Relaxed structures: Mn3Ir

A uniaxial stress strained Mn3Ir along [1-100]. Positive strain is tensile. The atoms and the rest of the lattice relaxed, so that the only stress is the imposed one.

Mn3Ir (P63/mmc), +1.5% uniaxial strain along [1-100], relaxed in PBE (VASP):
{"group": "Cmcm", "cell": {"a": 5.14, "b": 9.084, "c": 4.029}, "sites": [["Ir", "4c", 0, 0.3315, 0.25], ["Mn", "4c", 0, 0.1555, 0.75], ["Mn", "8g", 0.2352, 0.0772, 0.25]]}

Mn3Ir (P63/mmc), +3% uniaxial strain along [1-100], relaxed in PBE (VASP):
{"group": "Cmcm", "cell": {"a": 5.119, "b": 9.218, "c": 4.015}, "sites": [["Ir", "4c", 0, 0.3296, 0.25], ["Mn", "4c", 0, 0.154, 0.75], ["Mn", "8g", 0.2356, 0.0762, 0.25]]}

Mn3Ir (P63/mmc), +4.5% uniaxial strain along [1-100], relaxed in PBE (VASP):
{"group": "Cmcm", "cell": {"a": 5.098, "b": 9.353, "c": 4.002}, "sites": [["Ir", "4c", 0, 0.3276, 0.25], ["Mn", "4c", 0, 0.1519, 0.75], ["Mn", "8g", 0.2361, 0.0754, 0.25]]}

Mn3Ir (P63/mmc), +4.5% uniaxial strain along [1-100], other dimensions held, relaxed in PBE (VASP):
{"group": "Cmcm", "cell": {"a": 5.167, "b": 9.353, "c": 4.04}, "sites": [["Ir", "4c", 0, 0.3291, 0.25], ["Mn", "4c", 0, 0.1524, 0.75], ["Mn", "8g", 0.2347, 0.0757, 0.25]]}
